Relaxed structures: Mo

In pure Mo, a fraction x of the Mo atoms was replaced by Au. Every composition used one cell of 4 atoms, and the atoms and the lattice relaxed.

Mo3Au (Fm-3m), unstable to distortion according to a learned potential, relaxed in PBEsol (VASP):
{"group": "Fm-3m", "cell": {"a": 6.323}, "sites": [["Au", "4a", 0, 0, 0], ["Mo", "4b", 0, 0, 0.5], ["Mo", "8c", 0.25, 0.25, 0.25]]}

Mo3Au (Fm-3m), unstable to distortion according to a learned potential, relaxed in LDA (Quantum ESPRESSO):
{"group": "Fm-3m", "cell": {"a": 6.286}, "sites": [["Au", "4a", 0, 0, 0], ["Mo", "4b", 0, 0, 0.5], ["Mo", "8c", 0.25, 0.25, 0.25]]}

Mo3Au (Fm-3m), unstable to distortion according to a learned potential, relaxed in PBE (SIESTA):
{"group": "Fm-3m", "cell": {"a": 6.405}, "sites": [["Au", "4a", 0, 0, 0], ["Mo", "4b", 0, 0, 0.5], ["Mo", "8c", 0.25, 0.25, 0.25]]}

MoAu (Pm-3m), relaxed in PBEsol (VASP):
{"group": "Pm-3m", "cell": {"a": 3.191}, "sites": [["Au", "1a", 0, 0, 0], ["Mo", "1b", 0.5, 0.5, 0.5]]}

MoAu (Pm-3m), relaxed in LDA (Quantum ESPRESSO):
{"group": "Pm-3m", "cell": {"a": 3.171}, "sites": [["Au", "1a", 0, 0, 0], ["Mo", "1b", 0.5, 0.5, 0.5]]}

MoAu (Pm-3m), relaxed in r2SCAN (GPAW):
{"group": "Pm-3m", "cell": {"a": 3.223}, "sites": [["Au", "1a", 0, 0, 0], ["Mo", "1b", 0.5, 0.5, 0.5]]}

MoAu (Pm-3m), relaxed in PBE (SIESTA):
{"group": "Pm-3m", "cell": {"a": 3.237}, "sites": [["Au", "1a", 0, 0, 0], ["Mo", "1b", 0.5, 0.5, 0.5]]}

MoAu3 (Fm-3m), spin-polarized, not the ground state, unstable to distortion according to a learned potential, relaxed in PBEsol (VASP) (doubtful):
{"group": "Fm-3m", "cell": {"a": 6.429}, "sites": [["Au", "4b", 0, 0, 0.5], ["Au", "8c", 0.25, 0.25, 0.25], ["Mo", "4a", 0, 0, 0]]}

MoAu3 (Fm-3m), spin-polarized, not the ground state, unstable to distortion according to a learned potential, relaxed in LDA (Quantum ESPRESSO):
{"group": "Fm-3m", "cell": {"a": 6.381}, "sites": [["Au", "4b", 0, 0, 0.5], ["Au", "8c", 0.25, 0.25, 0.25], ["Mo", "4a", 0, 0, 0]]}

MoAu3 (Fm-3m), spin-polarized, not the ground state, unstable to distortion according to a learned potential, relaxed in PBE (SIESTA):
{"group": "Fm-3m", "cell": {"a": 6.548}, "sites": [["Au", "4b", 0, 0, 0.5], ["Au", "8c", 0.25, 0.25, 0.25], ["Mo", "4a", 0, 0, 0]]}

Au (Im-3m), relaxed in r2SCAN (GPAW):
{"group": "Im-3m", "cell": {"a": 3.296}, "sites": [["Au", "2a", 0, 0, 0]]}
